Crystal record: Nb2W2TiC5 (P3m1)

Nb2W2TiC5 was modelled from Nb2W2MoC5 (P3m1; itself made from WC by substitution) by replacing Mo by Ti.

Structure relaxed by r2SCAN in our DFT code. Also run on that structure: the hybrid HSE06 (our DFT code). Relaxed separately: PBEsol (our DFT code).

Computing times, on virtual CPUs of a shared AMD EPYC server
Method | k-points | One run
r2SCAN (our DFT code) | 13×13×2 | 58 s on 1 CPU
PBEsol (our DFT code) | 13×13×2 | 35 s on 1 CPU
rSCAN (VASP) | 13×13×2 | not given
OFR2 (VASP) | 13×13×2 | not given
HSE06 (our DFT code) | 12×12×2 | 67 s on 4 CPUs
PBEsol+DMFT (w2dynamics) | 16×16×4 | not given
One run is the wall time to compute the 10-atom cell from scratch, at fixed geometry with those k-points, plus any analysis of its bands, orbitals and charges, which differs between methods. DMFT's k-points and times are for primitive cells, which can have fewer atoms, and one run covers its bands and all the iterations of its loop.

The formation energy's elemental references include diamond-cubic C. HSE06 tends to make a metal's bands too wide and its moments too large, so a GGA is often nearer to measurement. The density of states is a broadened average over interpolated bands, and can be 20% or more from the value at the Fermi level itself.

{"space_group": "P3m1 (No. 156)", "abc_angstrom": [2.986, 2.986, 14.129], "angles": [90, 90, 120], "sites": [["C", "1a", 0, 0, 0.0957], ["C", "1a", 0, 0, 0.293], ["C", "1a", 0, 0, 0.4994], ["C", "1a", 0, 0, 0.7077], ["C", "1a", 0, 0, 0.9021], ["Nb", "1b", 0.3333, 0.6667, 0.3967], ["Nb", "1b", 0.3333, 0.6667, 0.5996], ["Ti", "1b", 0.3333, 0.6667, 0.2006], ["W", "1b", 0.3333, 0.6667, 0.0025], ["W", "1b", 0.3333, 0.6667, 0.8027]]}

Property | r2SCAN | HSE06 | PBEsol
Formation energy (eV/atom) | −0.248 | n/a | −0.217
Volume per atom (Å³) | 10.91 | n/a | 10.72
Bulk modulus (GPa) | n/a | n/a | 315
Density of states at E_F (states/eV per atom) | 0.44 | 0.30 | 0.54
Highest phonon at Γ (cm⁻¹) | n/a | n/a | 723

It has no band gap in r2SCAN. It has none in HSE06 either. Dynamical mean-field theory (PBEsol+DMFT in w2dynamics; U = 3 eV and J = 0.48 eV on Nb d; U = 3.7 eV and J = 0.57 eV on Ti d) describes the paramagnet at 600 K. Such results depend on U and J. The paramagnet is a Fermi liquid. It has a mass enhancement of 1.1 and no large unscreened d moment.

At 0 K, PBEsol finds an imaginary vibration in a supercell of 500 atoms, which may only come from too few k-points.